Computed properties of C10H6As4S4 (Fmmm)

C10H6As4S4 was modelled from C10H6N4O4 (Fmmm) by replacing N by As, then replacing O by S.

r2SCAN+D3(BJ): meta-GGA DFT (our DFT code), gave the structure
HSE06+D3(BJ): hybrid DFT (our DFT code), relaxed for itself
rVV10: plane-wave DFT (our DFT code), relaxed for itself

Computing times, on virtual CPUs of a shared AMD EPYC server
Method | k-points | One run
r2SCAN+D3(BJ) (our DFT code) | 6×6×6 | 3.1 min on 1 CPU
r2SCAN+D3(BJ) (VASP) | 6×6×6 | not given
rVV10 (our DFT code) | 6×6×6 | 1.7 min on 1 CPU
r2SCAN+D3(BJ)-ATM (our DFT code) | 6×6×6 | 99 s on 1 CPU
SCAN+rVV10 (VASP) | 6×6×6 | not given
HISS (our DFT code) | 3×3×3 | 73 s on 2 CPUs
HSE06+D3(BJ) (our DFT code) | 6×6×6 | 68 s on 16 CPUs
One run is the wall time to compute the 24-atom cell from scratch, at fixed geometry with those k-points, plus any analysis of its bands, orbitals and charges, which differs between methods.

The cell's proportions changed by 27% as it relaxed. A machine-learned potential finds that this structure, once disturbed, distorts and gains at least 16 meV per atom. Relaxed with r2SCAN+D3(BJ) (VASP) in place of r2SCAN+D3(BJ) (our DFT code), this cell has proportions that differ by 14%, so its geometry is uncertain. The formation energy's elemental references include diamond-cubic C and the S8 molecule. HSE06+D3(BJ) (our DFT code): In tests on layered crystals, this functional made a layer's own lattice about 1% too small, and put the layers about 3% too close.

Method | Band gap (eV) | Formation energy (eV/atom) | Volume per atom (Å³) | Highest phonon at Γ (cm⁻¹)
r2SCAN+D3(BJ) | 0.38 | 0.221 | 16.45 | n/a
HSE06+D3(BJ) | 0.54 | 0.276 | 15.86 | n/a
rVV10 | 0.18 | 0.194 | 16.29 | 3087

In r2SCAN+D3(BJ) the gap is direct; the valence edge is mainly S p, C p and As p; the conduction edge is mainly C p and As p. In VASP, r2SCAN+D3(BJ) gives a band gap of 0.56 eV.

At 0 K, rVV10 finds a vibration that is very soft or unstable. In r2SCAN+D3(BJ) it is unstable against its elements.

The crystal is orthorhombic, Fmmm (No. 69), with a = 7.013 Å, b = 10.801 Å, c = 20.848 Å. Its sites are H 8h (0, 0.2240, 0), 16m (0, 0.1582, 0.3376); C 8h (0, 0.1239, 0), 16m (0, 0.0673, 0.0603), 16m (0, 0.1475, 0.1152); As 16m (0, 0.1072, 0.2012); S 16m (0, 0.3080, 0.1002).